Relaxed structures: Ba2LaSbO6

In Ba2LaSbO6, every Sb atom was replaced by P, V or As. Each began in the structure of Ba2LaSbO6, and the atoms and the lattice relaxed within its symmetry.

Ba2LaAsO6 (C2/m), held on the lattice of Ba2LaSbO6, relaxed in PBEsol (VASP):
{"group": "C2/m", "cell": {"a": 10.519, "b": 6.072, "c": 6.137, "beta": 125.22}, "sites": [["As", "2b", 0, 0.5, 0], ["Ba", "4i", 0.2478, 0, 0.2453], ["La", "2c", 0, 0, 0.5], ["O", "4i", 0.2218, 0.5, 0.2205], ["O", "8j", 0.0006, 0.2773, 0.7801]]}
